Relaxed structures: TiAuCu2

Biaxial strain was applied to TiAuCu2 in the (001) plane. Positive strain is tensile. The atoms and the rest of the lattice relaxed, so that the only stress is the imposed one.

TiAuCu2 (P4/mmm), spin-polarized, relaxed in PBEsol (VASP):
{"group": "P4/mmm", "cell": {"a": 3.144, "c": 5.679}, "sites": [["Au", "1b", 0, 0, 0.5], ["Cu", "2h", 0.5, 0.5, 0.2445], ["Ti", "1a", 0, 0, 0]]}

TiAuCu2 (P4/mmm), -1% biaxial strain in the (001) plane, spin-polarized, relaxed in PBEsol (VASP):
{"group": "P4/mmm", "cell": {"a": 3.113, "c": 5.76}, "sites": [["Au", "1b", 0, 0, 0.5], ["Cu", "2h", 0.5, 0.5, 0.2446], ["Ti", "1a", 0, 0, 0]]}

TiAuCu2 (P4/mmm), -2% biaxial strain in the (001) plane, spin-polarized, relaxed in PBEsol (VASP):
{"group": "P4/mmm", "cell": {"a": 3.081, "c": 5.853}, "sites": [["Au", "1b", 0, 0, 0.5], ["Cu", "2h", 0.5, 0.5, 0.2451], ["Ti", "1a", 0, 0, 0]]}

TiAuCu2 (P4/mmm), -3% biaxial strain in the (001) plane, spin-polarized, relaxed in PBEsol (VASP):
{"group": "P4/mmm", "cell": {"a": 3.05, "c": 5.961}, "sites": [["Au", "1b", 0, 0, 0.5], ["Cu", "2h", 0.5, 0.5, 0.2456], ["Ti", "1a", 0, 0, 0]]}

TiAuCu2 (P4/mmm), -3% biaxial strain in the (001) plane, other dimensions held, spin-polarized, relaxed in PBEsol (VASP):
{"group": "P4/mmm", "cell": {"a": 3.05, "c": 5.679}, "sites": [["Au", "1b", 0, 0, 0.5], ["Cu", "2h", 0.5, 0.5, 0.2433], ["Ti", "1a", 0, 0, 0]]}
